Relaxed structures: BaSrBi2O6

In BaSrBi2O6, every Bi atom was replaced by P, As or Sb. Each began in the structure of BaSrBi2O6, and the atoms and the lattice relaxed within its symmetry.

BaSrBi2O6 (Cm), unstable to distortion according to a learned potential, relaxed in r2SCAN (VASP):
{"group": "Cm", "cell": {"a": 10.512, "b": 6.112, "c": 6.146, "beta": 125.09}, "sites": [["Ba", "2a", 0.2518, 0.5, 0.2597], ["Bi", "2a", 0.4995, 0, 0.4989], ["Bi", "2a", 0.4999, 0.5, 0.9985], ["O", "2a", 0.24, 0.5, 0.8208], ["O", "2a", 0.2639, 0, 0.157], ["O", "4b", 0.0525, 0.2475, 0.3254], ["O", "4b", 0.4458, 0.2338, 0.6932], ["Sr", "2a", 0.2483, 0, 0.7278]]}

BaSrBi2O6 (Cm), unstable to distortion according to a learned potential, relaxed in MS1 (VASP):
{"group": "Cm", "cell": {"a": 10.567, "b": 6.15, "c": 6.162, "beta": 125.08}, "sites": [["Ba", "2a", 0.2515, 0.5, 0.2608], ["Bi", "2a", 0.4995, 0, 0.4988], ["Bi", "2a", 0.4998, 0.5, 0.9985], ["O", "2a", 0.241, 0.5, 0.8252], ["O", "2a", 0.2625, 0, 0.1542], ["O", "4b", 0.054, 0.2473, 0.3248], ["O", "4b", 0.4445, 0.235, 0.693], ["Sr", "2a", 0.2487, 0, 0.7271]]}

BaSrP2O6 (Cm), unstable to distortion according to a learned potential, relaxed in PBEsol (GPAW):
{"group": "Cm", "cell": {"a": 10.228, "b": 5.2, "c": 6.614, "beta": 120.66}, "sites": [["Ba", "2a", 0.2024, 0.5, 0.2081], ["O", "2a", 0.2899, 0, 0.3802], ["O", "2a", 0.2959, 0.5, 0.6831], ["O", "4b", 0.0372, 0.2545, 0.7775], ["O", "4b", 0.4986, 0.2375, 0.3537], ["P", "2a", 0.4595, 0, 0.4536], ["P", "2a", 0.475, 0.5, 0.8513], ["Sr", "2a", 0.2056, 0, 0.6612]]}

BaSrAs2O6 (Cm), unstable to distortion according to a learned potential, relaxed in PBEsol (GPAW):
{"group": "Cm", "cell": {"a": 10.418, "b": 5.474, "c": 5.83, "beta": 119.86}, "sites": [["As", "2a", 0.0238, 0, 0.0759], ["As", "2a", 0.029, 0.5, 0.5283], ["Ba", "2a", 0.2722, 0, 0.7841], ["O", "2a", 0.2171, 0, 0.2552], ["O", "2a", 0.2202, 0.5, 0.669], ["O", "4b", 0.4765, 0.2339, 0.2359], ["O", "4b", 0.4919, 0.238, 0.6901], ["Sr", "2a", 0.3009, 0.5, 0.3353]]}

BaSrSb2O6 (Cm), relaxed in PBEsol (GPAW):
{"group": "Cm", "cell": {"a": 10.202, "b": 5.901, "c": 5.963, "beta": 125.21}, "sites": [["Ba", "2a", 0.2502, 0.5, 0.2528], ["O", "2a", 0.2381, 0.5, 0.7979], ["O", "2a", 0.2673, 0, 0.1806], ["O", "4b", 0.0407, 0.2517, 0.3171], ["O", "4b", 0.4593, 0.2312, 0.7033], ["Sb", "2a", 0.4979, 0.5, 0.9961], ["Sb", "2a", 0.4993, 0, 0.4985], ["Sr", "2a", 0.2473, 0, 0.7334]]}

BaSrSb2O6 (Cm), relaxed in MS1 (VASP):
{"group": "Cm", "cell": {"a": 10.288, "b": 5.953, "c": 6.001, "beta": 125.19}, "sites": [["Ba", "2a", 0.2499, 0.5, 0.2525], ["O", "2a", 0.2379, 0.5, 0.7989], ["O", "2a", 0.2675, 0, 0.1826], ["O", "4b", 0.0404, 0.2532, 0.3159], ["O", "4b", 0.46, 0.2317, 0.7033], ["Sb", "2a", 0.4974, 0.5, 0.9955], ["Sb", "2a", 0.4993, 0, 0.4985], ["Sr", "2a", 0.2471, 0, 0.7338]]}

BaSrSb2O6 (Cm), held on the lattice of BaSrBi2O6, relaxed in r2SCAN (VASP):
{"group": "Cm", "cell": {"a": 10.512, "b": 6.112, "c": 6.146, "beta": 125.09}, "sites": [["Ba", "2a", 0.2448, 0.5, 0.2435], ["O", "2a", 0.2413, 0.5, 0.7978], ["O", "2a", 0.2742, 0, 0.1957], ["O", "4b", 0.0432, 0.2576, 0.3291], ["O", "4b", 0.4644, 0.231, 0.7109], ["Sb", "2a", 0.4863, 0.5, 0.9714], ["Sb", "2a", 0.4988, 0, 0.4943], ["Sr", "2a", 0.2395, 0, 0.7172]]}

BaSrSb2O6 (Cm), held on the lattice of BaSrBi2O6, relaxed in PBEsol (GPAW):
{"group": "Cm", "cell": {"a": 10.467, "b": 6.089, "c": 6.12, "beta": 125.06}, "sites": [["Ba", "2a", 0.2472, 0.5, 0.2485], ["O", "2a", 0.2404, 0.5, 0.7996], ["O", "2a", 0.2722, 0, 0.1895], ["O", "4b", 0.0435, 0.2554, 0.3264], ["O", "4b", 0.4613, 0.2305, 0.7073], ["Sb", "2a", 0.4895, 0.5, 0.9798], ["Sb", "2a", 0.4987, 0, 0.495], ["Sr", "2a", 0.2422, 0, 0.72]]}
